Crystal record: Ca2PtO4 (Pbam)

The starting structure is a calculated one from the Open Quantum Materials Database.

We optimised the atoms and lattice with plane-wave HSE06 in our DFT code, keeping the symmetry. We then ran the hybrid HISS+SOC (our DFT code) on the result. For comparison we relaxed it with r2SCAN (our DFT code) and the machine-learned potential MACE-MPA-0+D3(BJ).

Computing times, on virtual CPUs of a shared AMD EPYC server
Method | k-points | One run
HSE06 (our DFT code) | 5×3×8 | 58 s on 4 CPUs
r2SCAN (our DFT code) | 5×3×8 | 67 s on 1 CPU
SCAN+rVV10 (VASP) | 5×3×8 | not given
r2SCAN+rVV10 (our DFT code) | 5×3×8 | 39 s on 1 CPU
HISS+SOC (our DFT code) | 3×2×5 | 3.1 min on 4 CPUs
MACE-MPA-0+D3(BJ) | n/a | under 1 s on 1 CPU
One run is the wall time to compute the 14-atom cell from scratch, at fixed geometry with those k-points, plus any analysis of its bands, orbitals and charges, which differs between methods. Semilocal runs correct the energies, forces and stresses of HISS+SOC (our DFT code) for a coarse k-mesh, and a single run's time leaves them out.

HISS is a doubly range-separated hybrid on PBE, with exact exchange only at middle range.

Orthorhombic, Pbam (No. 55), with a = 5.719 Å, b = 9.544 Å, c = 3.205 Å
O 4g (0.212, 0.047, 0), 4h (0.365, 0.305, 1/2)
Ca 4g (0.078, 0.316, 0)
Pt 2b (0, 0, 1/2)

Ca has 7 O at 2.30 to 2.68 Å; Pt has 6 O at 2.02 to 2.06 Å.

Property | Method and value
Band gap (eV) | HSE06 gives 2.86, r2SCAN gives 1.41, HISS+SOC gives 3.85
Formation energy (eV/atom) | HSE06 gives −2.040, r2SCAN gives −2.213, MACE-MPA-0+D3(BJ) gives −2.241
Volume per atom (Å³) | HSE06 gives 12.49, r2SCAN gives 12.54, MACE-MPA-0+D3(BJ) gives 12.50
Bulk modulus (GPa) | MACE-MPA-0+D3(BJ) gives 127
Harmonic-mean electron mass (m_e) | r2SCAN gives 1.019, HISS+SOC gives 0.889
Shear modulus (GPa) | MACE-MPA-0+D3(BJ) gives 55
Debye temperature from elasticity (K) | MACE-MPA-0+D3(BJ) gives 419
Highest TO phonon at Γ (cm⁻¹) | MACE-MPA-0+D3(BJ) gives 538

In HSE06 the gap is indirect.

At 0 K, PBEsol in our DFT code finds no imaginary vibration at the zone centre.